Relaxed structures: Au3In

In Au3In, every In atom was replaced by Cu, Sn or Bi. Each began in the structure of Au3In, and the atoms and the lattice relaxed within its symmetry.

Au3In (Pmmn), relaxed in r2SCAN (our DFT code):
{"group": "Pmmn", "origin": 2, "cell": {"a": 4.721, "b": 6.003, "c": 5.191}, "sites": [["Au", "2a", 0.25, 0.25, 0.1636], ["Au", "4e", 0.25, 0.0015, 0.6666], ["In", "2b", 0.25, 0.75, 0.1711]]}

Au3In (Pmmn), relaxed in BEEF-vdW (VASP):
{"group": "Pmmn", "origin": 2, "cell": {"a": 4.859, "b": 6.095, "c": 5.311}, "sites": [["Au", "2a", 0.25, 0.25, 0.1662], ["Au", "4e", 0.25, 0.0016, 0.6657], ["In", "2b", 0.25, 0.75, 0.1683]]}

Au3In (Pmmn), relaxed in HISS (our DFT code):
{"group": "Pmmn", "origin": 2, "cell": {"a": 4.819, "b": 5.77, "c": 5.253}, "sites": [["Au", "2a", 0.25, 0.25, 0.1586], ["Au", "4e", 0.25, 0.0015, 0.6613], ["In", "2b", 0.25, 0.75, 0.1642]]}

Au3In (Pmmn), relaxed in HSE06 (our DFT code):
{"group": "Pmmn", "origin": 2, "cell": {"a": 4.828, "b": 5.78, "c": 5.277}, "sites": [["Au", "2a", 0.25, 0.25, 0.1602], ["Au", "4e", 0.25, 0.0015, 0.6615], ["In", "2b", 0.25, 0.75, 0.1636]]}

Au3Sn (Pmmn), unstable to distortion according to a learned potential, relaxed in BEEF-vdW (VASP):
{"group": "Pmmn", "origin": 2, "cell": {"a": 5.138, "b": 6.135, "c": 5.177}, "sites": [["Au", "2a", 0.25, 0.25, 0.1636], ["Au", "4e", 0.25, 0.0035, 0.6618], ["Sn", "2b", 0.25, 0.75, 0.1673]]}

Au3Sn (Pmmn), unstable to distortion according to a learned potential, relaxed in HISS (our DFT code):
{"group": "Pmmn", "origin": 2, "cell": {"a": 5.022, "b": 5.976, "c": 5.036}, "sites": [["Au", "2a", 0.25, 0.25, 0.1622], ["Au", "4e", 0.25, 0.0022, 0.6595], ["Sn", "2b", 0.25, 0.75, 0.1659]]}

Au3Sn (Pmmn), unstable to distortion according to a learned potential, relaxed in HSE06 (our DFT code):
{"group": "Pmmn", "origin": 2, "cell": {"a": 5.049, "b": 5.999, "c": 5.037}, "sites": [["Au", "2a", 0.25, 0.25, 0.1616], ["Au", "4e", 0.25, 0.0027, 0.6588], ["Sn", "2b", 0.25, 0.75, 0.1646]]}

Au3Bi (Pmmn), relaxed in r2SCAN (our DFT code) (doubtful: two programs disagree under PBEsol):
{"group": "Pmmn", "origin": 2, "cell": {"a": 4.534, "b": 5.897, "c": 6.281}, "sites": [["Au", "2a", 0.25, 0.25, 0.2343], ["Au", "4e", 0.25, 0.0049, 0.6419], ["Bi", "2b", 0.25, 0.75, 0.1113]]}

Au3Bi (Pmmn), relaxed in HISS (our DFT code):
{"group": "Pmmn", "origin": 2, "cell": {"a": 4.665, "b": 5.92, "c": 6.003}, "sites": [["Au", "2a", 0.25, 0.25, 0.2322], ["Au", "4e", 0.25, 0.0015, 0.6471], ["Bi", "2b", 0.25, 0.75, 0.1166]]}

Au3Bi (Pmmn), relaxed in HSE06 (our DFT code):
{"group": "Pmmn", "origin": 2, "cell": {"a": 4.666, "b": 5.934, "c": 6.016}, "sites": [["Au", "2a", 0.25, 0.25, 0.2327], ["Au", "4e", 0.25, 0.0014, 0.6466], ["Bi", "2b", 0.25, 0.75, 0.1145]]}
